Relaxed structures: LiHS

The amount of Mn in LiHS was varied, by putting it in place of one Li atom in cells of 24 and 12 atoms. In each cell the atoms and the lattice relaxed.

LiHS (Pmc21), relaxed in PBEsol (Quantum ESPRESSO):
{"group": "Pmc2_1", "cell": {"a": 6.11, "b": 3.865, "c": 7.725}, "sites": [["H", "2a", 0, 0.0001, 0.0621], ["H", "2b", 0.5, 0.1125, 0.499], ["Li", "4c", 0.25, 0.4959, 0.753], ["S", "2a", 0, 0.0045, 0.2384], ["S", "2b", 0.5, 0.465, 0.502]]}

LiHS (Pmc21), relaxed in LDA (SIESTA):
{"group": "Pmc2_1", "cell": {"a": 6.125, "b": 3.772, "c": 7.528}, "sites": [["H", "2a", 0, 0.0008, 0.0529], ["H", "2b", 0.5, 0.0796, 0.5], ["Li", "4c", 0.2501, 0.4923, 0.7562], ["S", "2a", 0, 0.0084, 0.237], ["S", "2b", 0.5, 0.4467, 0.5051]]}

Mn substituting for Li in LiHS (Pmc21), 12.5% Mn, spin-polarized, relaxed in PBEsol (Quantum ESPRESSO) (doubtful):
24
Lattice="-6.0286 -3.6666 -0.06 6.1916 -3.9222 -0.2978 -0.2275 4.1506 7.7459" pbc="T T T"
H 2.373 -3.473 0.133
H -3.119 -3.421 0.088
Mn 1.582 -5.287 1.355
Li -1.506 -5.521 1.562
Li -1.536 -1.625 1.719
Li 1.557 -1.621 1.721
S 0.051 -3.569 1.8
S 0.032 0.298 2.02
H -0.055 -3.653 3.169
H 0.098 0.2 3.395
S 3.074 -1.608 3.611
S -3.137 -1.397 3.62
H 3.317 -0.267 3.68
H -2.77 -0.086 3.765
Li 1.382 -1.691 5.362
S -0.108 -3.613 5.571
Li -4.728 -1.546 5.552
Li -1.679 -1.761 5.72
S -0.145 0.148 5.792
Li -1.698 2.02 5.895
H 0.453 -0.048 7.075
H -6.034 0.302 7.21
S 2.719 1.972 7.577
S -3.394 2.107 7.692

Mn substituting for Li in LiHS (Pmc21), 25% Mn, spin-polarized, relaxed in PBEsol (Quantum ESPRESSO):
12
Lattice="0.1192 3.7518 -0.0642 -6.0398 -0.1854 0.0888 -0.1163 -0.1276 7.6054" pbc="T T T"
Mn -4.531 1.598 1.847
Li -1.458 1.887 1.782
S -5.849 3.524 2.176
H -0.407 -0.024 3.466
S -2.954 1.874 3.745
H -3.221 3.217 3.804
Li -4.613 1.553 5.574
Li -1.547 1.833 5.802
S -0.104 -0.094 5.867
H -5.76 -0.28 7.291
H -2.84 0.152 7.412
S -3.217 1.463 7.614

Mn substituting for Li in LiHS (Pmc21), 25% Mn, spin-polarized, relaxed in LDA (SIESTA):
12
Lattice="0.1367 3.6739 -0.0199 -6.0036 -0.209 0.1416 -0.1898 -0.0384 7.3078" pbc="T T T"
Li -1.476 1.807 1.718
Mn -4.492 1.473 1.92
S -5.823 3.384 2.23
H -3.142 3.474 3.485
H -0.137 3.546 3.469
S -2.96 2.063 3.62
Li -4.673 1.584 5.293
S -0.2 0 5.695
Li -1.632 1.898 5.652
H -2.99 0.052 7.092
H -5.737 -0.157 7.174
S -3.339 1.381 7.351
